Relaxed structures: Ga6P5As

In Ga6P5As, one P atom in 15 (site 2 of 2) was replaced by Si, S or Sn. All runs used one cell of 36 atoms, in which the atoms and the lattice relaxed.

Ga6P5As (P31m), relaxed in r2SCAN (our DFT code):
{"group": "P31m", "cell": {"a": 6.699, "c": 6.373}, "sites": [["As", "1a", 0, 0, 0.1266], ["Ga", "1a", 0, 0, 0.5104], ["Ga", "2b", "1/3", "2/3", 0.4983], ["Ga", "3c", 0, 0.6579, 0.9975], ["P", "2b", "1/3", "2/3", 0.126], ["P", "3c", 0, 0.6641, 0.6259]]}

Ga6P5As (P31m), relaxed in N12 (VASP):
{"group": "P31m", "cell": {"a": 6.655, "c": 6.321}, "sites": [["As", "1a", 0, 0, 0.8729], ["Ga", "1a", 0, 0, 0.4883], ["Ga", "2b", "1/3", "2/3", 0.5018], ["Ga", "3c", 0, 0.6583, 0.0025], ["P", "2b", "1/3", "2/3", 0.8744], ["P", "3c", 0, 0.6639, 0.3742]]}

Ga6P5As (P31m), relaxed in r2SCAN+D3(BJ)-ATM (our DFT code):
{"group": "P31m", "cell": {"a": 6.675, "c": 6.351}, "sites": [["As", "1a", 0, 0, 0.1266], ["Ga", "1a", 0, 0, 0.5104], ["Ga", "2b", "1/3", "2/3", 0.4983], ["Ga", "3c", 0, 0.6579, 0.9975], ["P", "2b", "1/3", "2/3", 0.126], ["P", "3c", 0, 0.6641, 0.6259]]}

Si substituting for P (site 2 of 2) in Ga6P5As (P31m), 1 in 15, relaxed in r2SCAN (our DFT code):
{"group": "R3", "cell": {"a": 11.616, "c": 19.163}, "sites": [["As", "9b", 0.001, 0.6676, 0.0421], ["Ga", "3a", 0, 0, 0.1662], ["Ga", "3a", 0, 0, 0.4999], ["Ga", "3a", 0, 0, 0.833], ["Ga", "9b", 0.0005, 0.3344, 0.8325], ["Ga", "9b", 0.0005, 0.6661, 0.8365], ["Ga", "9b", 0.1041, 0.2188, 0.9981], ["Ga", "9b", 0.1056, 0.2199, 0.6661], ["Ga", "9b", 0.106, 0.22, 0.333], ["P", "3a", 0, 0, 0.3757], ["P", "3a", 0, 0, 0.7087], ["P", "9b", 0.0003, 0.3326, 0.3752], ["P", "9b", 0.1094, 0.2213, 0.2099], ["P", "9b", 0.1096, 0.2218, 0.5421], ["P", "9b", 0.1101, 0.2229, 0.8744], ["Si", "3a", 0, 0, 0.0425]]}

Si substituting for P (site 2 of 2) in Ga6P5As (P31m), 1 in 15, relaxed in PBEsol (our DFT code):
{"group": "R3", "cell": {"a": 11.589, "c": 19.105}, "sites": [["As", "9b", 0.0002, 0.6656, 0.7087], ["Ga", "3a", 0, 0, 0.1664], ["Ga", "3a", 0, 0, 0.4999], ["Ga", "3a", 0, 0, 0.833], ["Ga", "9b", 0.0005, 0.3346, 0.8325], ["Ga", "9b", 0.0005, 0.666, 0.8367], ["Ga", "9b", 0.1038, 0.2187, 0.9979], ["Ga", "9b", 0.1055, 0.2198, 0.6661], ["Ga", "9b", 0.1059, 0.22, 0.3332], ["P", "3a", 0, 0, 0.3757], ["P", "3a", 0, 0, 0.7087], ["P", "9b", 0.0002, 0.3325, 0.3752], ["P", "9b", 0.1093, 0.2211, 0.21], ["P", "9b", 0.1096, 0.2218, 0.542], ["P", "9b", 0.1101, 0.2229, 0.8743], ["Si", "3a", 0, 0, 0.0426]]}

Si substituting for P (site 2 of 2) in Ga6P5As (P31m), 1 in 15, relaxed in N12 (VASP):
{"group": "R3", "cell": {"a": 11.542, "c": 19.017}, "sites": [["As", "9b", 0.0006, 0.6653, 0.3755], ["Ga", "3a", 0, 0, 0.1662], ["Ga", "3a", 0, 0, 0.4997], ["Ga", "3a", 0, 0, 0.8332], ["Ga", "9b", 0.0002, 0.3342, 0.4992], ["Ga", "9b", 0.0003, 0.6675, 0.8369], ["Ga", "9b", 0.1028, 0.2187, 0.6649], ["Ga", "9b", 0.1063, 0.22, 0.3327], ["Ga", "9b", 0.1068, 0.2201, 0.9994], ["P", "3a", 0, 0, 0.0419], ["P", "3a", 0, 0, 0.3753], ["P", "9b", 0.0003, 0.3349, 0.7085], ["P", "9b", 0.1094, 0.2214, 0.8764], ["P", "9b", 0.1096, 0.2216, 0.2086], ["P", "9b", 0.1098, 0.2227, 0.5412], ["Si", "3a", 0, 0, 0.7094]]}

Si substituting for P (site 2 of 2) in Ga6P5As (P31m), 1 in 15, relaxed in r2SCAN+D3(BJ)-ATM (our DFT code):
{"group": "R3", "cell": {"a": 11.573, "c": 19.097}, "sites": [["As", "9b", 0, 0.6657, 0.7088], ["Ga", "3a", 0, 0, 0.1663], ["Ga", "3a", 0, 0, 0.4999], ["Ga", "3a", 0, 0, 0.833], ["Ga", "9b", 0.0005, 0.3345, 0.8325], ["Ga", "9b", 0.0005, 0.6661, 0.8365], ["Ga", "9b", 0.1041, 0.2188, 0.998], ["Ga", "9b", 0.1057, 0.2199, 0.6661], ["Ga", "9b", 0.106, 0.2199, 0.3331], ["P", "3a", 0, 0, 0.3757], ["P", "3a", 0, 0, 0.7087], ["P", "9b", 0.0003, 0.3326, 0.3753], ["P", "9b", 0.1094, 0.2212, 0.2099], ["P", "9b", 0.1096, 0.2218, 0.5421], ["P", "9b", 0.1101, 0.2229, 0.8744], ["Si", "3a", 0, 0, 0.0425]]}

S substituting for P (site 2 of 2) in Ga6P5As (P31m), 1 in 15, relaxed in r2SCAN (our DFT code):
{"group": "R3", "cell": {"a": 11.665, "c": 18.996}, "sites": [["As", "9b", 0.0002, 0.668, 0.3755], ["Ga", "3a", 0, 0, 0.1662], ["Ga", "3a", 0, 0, 0.5], ["Ga", "3a", 0, 0, 0.8377], ["Ga", "9b", 0.0009, 0.3333, 0.1667], ["Ga", "9b", 0.0009, 0.6676, 0.1709], ["Ga", "9b", 0.1046, 0.2184, 0.3324], ["Ga", "9b", 0.105, 0.219, 0.9992], ["Ga", "9b", 0.1063, 0.5491, 0.332], ["P", "3a", 0, 0, 0.0412], ["P", "3a", 0, 0, 0.3751], ["P", "9b", 0.0003, 0.3326, 0.3753], ["P", "9b", 0.1091, 0.2208, 0.208], ["P", "9b", 0.1092, 0.221, 0.5416], ["P", "9b", 0.11, 0.2225, 0.8742], ["S", "3a", 0, 0, 0.7083]]}

S substituting for P (site 2 of 2) in Ga6P5As (P31m), 1 in 15, relaxed in PBEsol (our DFT code):
{"group": "R3", "cell": {"a": 11.642, "c": 18.933}, "sites": [["As", "9b", 0.0001, 0.6682, 0.3755], ["Ga", "3a", 0, 0, 0.1661], ["Ga", "3a", 0, 0, 0.5], ["Ga", "3a", 0, 0, 0.8375], ["Ga", "9b", 0.0011, 0.3335, 0.1668], ["Ga", "9b", 0.0011, 0.6676, 0.1712], ["Ga", "9b", 0.1043, 0.2182, 0.3323], ["Ga", "9b", 0.1047, 0.2189, 0.9991], ["Ga", "9b", 0.1069, 0.5493, 0.3322], ["P", "3a", 0, 0, 0.0411], ["P", "3a", 0, 0, 0.3751], ["P", "9b", 0.0003, 0.3324, 0.3753], ["P", "9b", 0.109, 0.2207, 0.2079], ["P", "9b", 0.1091, 0.2208, 0.5416], ["P", "9b", 0.11, 0.2226, 0.874], ["S", "3a", 0, 0, 0.7083]]}

S substituting for P (site 2 of 2) in Ga6P5As (P31m), 1 in 15, relaxed in N12 (VASP):
{"group": "R3", "cell": {"a": 11.594, "c": 18.844}, "sites": [["As", "9b", 0.0005, 0.6659, 0.0423], ["Ga", "3a", 0, 0, 0.166], ["Ga", "3a", 0, 0, 0.4999], ["Ga", "3a", 0, 0, 0.8378], ["Ga", "9b", 0.0011, 0.3335, 0.1666], ["Ga", "9b", 0.0013, 0.6674, 0.1713], ["Ga", "9b", 0.105, 0.2183, 0.3322], ["Ga", "9b", 0.1059, 0.2192, 0.9991], ["Ga", "9b", 0.1066, 0.548, 0.3325], ["P", "3a", 0, 0, 0.0409], ["P", "3a", 0, 0, 0.3749], ["P", "9b", 0.0021, 0.335, 0.0418], ["P", "9b", 0.1087, 0.2208, 0.5417], ["P", "9b", 0.109, 0.2207, 0.2078], ["P", "9b", 0.1101, 0.2227, 0.874], ["S", "3a", 0, 0, 0.7086]]}

S substituting for P (site 2 of 2) in Ga6P5As (P31m), 1 in 15, relaxed in r2SCAN+D3(BJ)-ATM (our DFT code):
{"group": "R3", "cell": {"a": 11.621, "c": 18.924}, "sites": [["As", "9b", 0.0002, 0.6682, 0.7089], ["Ga", "3a", 0, 0, 0.1711], ["Ga", "3a", 0, 0, 0.4994], ["Ga", "3a", 0, 0, 0.8333], ["Ga", "9b", 0.001, 0.6676, 0.5042], ["Ga", "9b", 0.001, 0.3334, 0.5], ["Ga", "9b", 0.1045, 0.2183, 0.6657], ["Ga", "9b", 0.105, 0.219, 0.3324], ["Ga", "9b", 0.1064, 0.5492, 0.6655], ["P", "3a", 0, 0, 0.3744], ["P", "3a", 0, 0, 0.7085], ["P", "9b", 0.0003, 0.3325, 0.7086], ["P", "9b", 0.1091, 0.2207, 0.5413], ["P", "9b", 0.1092, 0.2209, 0.875], ["P", "9b", 0.11, 0.2225, 0.2075], ["S", "3a", 0, 0, 0.0418]]}

Sn substituting for P (site 2 of 2) in Ga6P5As (P31m), 1 in 15, relaxed in r2SCAN (our DFT code):
{"group": "R3", "cell": {"a": 11.653, "c": 19.342}, "sites": [["As", "9b", 0.0001, 0.6662, 0.7092], ["Ga", "3a", 0, 0, 0.1751], ["Ga", "3a", 0, 0, 0.5], ["Ga", "3a", 0, 0, 0.8326], ["Ga", "9b", 0.0006, 0.3361, 0.8322], ["Ga", "9b", 0.0007, 0.6645, 0.8363], ["Ga", "9b", 0.0999, 0.5443, 0.6599], ["Ga", "9b", 0.1055, 0.2197, 0.6655], ["Ga", "9b", 0.1069, 0.2209, 0.3345], ["P", "3a", 0, 0, 0.3763], ["P", "3a", 0, 0, 0.7085], ["P", "9b", 0.0004, 0.3353, 0.0423], ["P", "9b", 0.1085, 0.5529, 0.5386], ["P", "9b", 0.1098, 0.2221, 0.542], ["P", "9b", 0.1101, 0.5537, 0.8792], ["Sn", "3a", 0, 0, 0.0443]]}

Sn substituting for P (site 2 of 2) in Ga6P5As (P31m), 1 in 15, relaxed in PBEsol (our DFT code):
{"group": "R3", "cell": {"a": 11.623, "c": 19.288}, "sites": [["As", "9b", 0.0004, 0.6676, 0.0426], ["Ga", "3a", 0, 0, 0.1755], ["Ga", "3a", 0, 0, 0.5], ["Ga", "3a", 0, 0, 0.8325], ["Ga", "9b", 0.0007, 0.6644, 0.8364], ["Ga", "9b", 0.0007, 0.3364, 0.8321], ["Ga", "9b", 0.1001, 0.5442, 0.6596], ["Ga", "9b", 0.1053, 0.2196, 0.6654], ["Ga", "9b", 0.1069, 0.221, 0.3348], ["P", "3a", 0, 0, 0.3764], ["P", "3a", 0, 0, 0.7084], ["P", "9b", 0.0004, 0.3351, 0.0423], ["P", "9b", 0.1086, 0.5529, 0.5383], ["P", "9b", 0.1097, 0.2221, 0.5419], ["P", "9b", 0.1101, 0.5537, 0.8795], ["Sn", "3a", 0, 0, 0.0446]]}

Sn substituting for P (site 2 of 2) in Ga6P5As (P31m), 1 in 15, relaxed in N12 (VASP):
{"group": "R3", "cell": {"a": 11.581, "c": 19.205}, "sites": [["As", "9b", 0.0012, 0.6647, 0.7091], ["Ga", "3a", 0, 0, 0.1765], ["Ga", "3a", 0, 0, 0.4997], ["Ga", "3a", 0, 0, 0.8321], ["Ga", "9b", 0.0007, 0.3359, 0.8323], ["Ga", "9b", 0.0008, 0.6642, 0.8365], ["Ga", "9b", 0.0995, 0.5407, 0.6595], ["Ga", "9b", 0.1072, 0.2199, 0.6652], ["Ga", "9b", 0.1075, 0.2213, 0.335], ["P", "3a", 0, 0, 0.3762], ["P", "3a", 0, 0, 0.708], ["P", "9b", 0.0038, 0.3349, 0.3758], ["P", "9b", 0.1088, 0.5531, 0.5382], ["P", "9b", 0.1097, 0.5532, 0.8796], ["P", "9b", 0.1098, 0.222, 0.5417], ["Sn", "3a", 0, 0, 0.045]]}

Sn substituting for P (site 2 of 2) in Ga6P5As (P31m), 1 in 15, relaxed in r2SCAN+D3(BJ)-ATM (our DFT code):
{"group": "R3", "cell": {"a": 11.61, "c": 19.276}, "sites": [["As", "9b", 0.0002, 0.6663, 0.3759], ["Ga", "3a", 0, 0, 0.1667], ["Ga", "3a", 0, 0, 0.4992], ["Ga", "3a", 0, 0, 0.8419], ["Ga", "9b", 0.0006, 0.3362, 0.4989], ["Ga", "9b", 0.0006, 0.6645, 0.503], ["Ga", "9b", 0.0999, 0.5443, 0.3265], ["Ga", "9b", 0.1055, 0.2197, 0.3321], ["Ga", "9b", 0.1069, 0.2209, 0.0012], ["P", "3a", 0, 0, 0.0431], ["P", "3a", 0, 0, 0.3751], ["P", "9b", 0.0004, 0.3352, 0.709], ["P", "9b", 0.1086, 0.5529, 0.2051], ["P", "9b", 0.1098, 0.2221, 0.2087], ["P", "9b", 0.1101, 0.5537, 0.546], ["Sn", "3a", 0, 0, 0.711]]}

Sn substituting for P (site 2 of 2) in Ga6P5As (P31m), 1 in 15, relaxed in HSE06 (our DFT code):
{"group": "R3", "cell": {"a": 11.684, "c": 19.391}, "sites": [["As", "9b", 0.0003, 0.6664, 0.7092], ["Ga", "3a", 0, 0, 0.1753], ["Ga", "3a", 0, 0, 0.5], ["Ga", "3a", 0, 0, 0.8327], ["Ga", "9b", 0.0006, 0.3362, 0.8322], ["Ga", "9b", 0.0006, 0.6645, 0.8364], ["Ga", "9b", 0.0999, 0.5444, 0.6598], ["Ga", "9b", 0.1054, 0.2196, 0.6655], ["Ga", "9b", 0.1069, 0.2209, 0.3345], ["P", "3a", 0, 0, 0.3763], ["P", "3a", 0, 0, 0.7085], ["P", "9b", 0.0002, 0.335, 0.0423], ["P", "9b", 0.1085, 0.5529, 0.5384], ["P", "9b", 0.1097, 0.222, 0.5419], ["P", "9b", 0.1099, 0.5536, 0.8793], ["Sn", "3a", 0, 0, 0.0445]]}
